Crystal record: Hf2SnGeO8 (Cmmm)

The starting structure is that of SnO2 (P4_2/mnm), with 1/2 of the Sn replaced by Hf and 1/4 of the Sn replaced by Ge in one ordered arrangement.

VASP relaxed the cell in PBEsol, with PBE PAW potentials (O, Ge_d, Sn_d, Hf_pv), a 520 eV cutoff, Gaussian smearing of 0.02 eV. That geometry also served for the hybrid HSE06@PBE (GPAW) and SCAN (VASP). A copy was also relaxed with the machine-learned potential MACE-MPA-0.

Computing times, on virtual CPUs of a shared server
Method | k-points | One run
PBEsol (VASP) | 6×6×4 | not given
SCAN (VASP) | 6×6×4 | not given
HSE06@PBE (GPAW) | 3×3×3 | 2.2 min on 4 CPUs
MACE-MPA-0 | n/a | under 1 s on 1 CPU
One run is the wall time to compute the 12-atom cell from scratch, at fixed geometry with those k-points, plus any analysis of its bands, orbitals and charges, which differs between methods.

Property | Method and value
Band gap (eV) | PBEsol gives 1.93, HSE06@PBE gives 3.80, SCAN gives 2.54
Formation energy (eV/atom) | PBEsol gives −2.671, MACE-MPA-0 gives −2.709
Volume per atom (Å³) | PBEsol gives 11.59, MACE-MPA-0 gives 11.92
Mean static permittivity | PBEsol gives 18.7
Bulk modulus (GPa) | PBEsol gives 217, MACE-MPA-0 gives 188
Harmonic-mean electron mass (m_e) | PBEsol gives 0.337, SCAN gives 0.355
Harmonic-mean hole mass (m_e) | PBEsol gives 1.72, SCAN gives 1.75

In PBEsol the gap is direct; the valence edge is mainly O p.

At 0 K, PBEsol finds no imaginary vibration at the zone centre.

The crystal is orthorhombic (Cmmm). Its primitive cell in POSCAR format:
Hf2SnGeO8
1.0
-4.7193 0 0
0.0415 -4.7191 0
0 0 6.2448
O Ge Sn Hf
8 1 1 2
Direct
0.208 0.208 0
0.792 0.792 0
0.6893 0.3107 0.7676
0.3107 0.6893 0.7676
0.1937 0.1937 0.5
0.8063 0.8063 0.5
0.6893 0.3107 0.2324
0.3107 0.6893 0.2324
0.5 0.5 0
0.5 0.5 0.5
0 0 0.7562
0 0 0.2438

Hf has 6 O at 2.05 to 2.08 Å; Sn has 6 O at 2.03 to 2.10 Å; Ge has 6 O at 1.93 to 1.94 Å.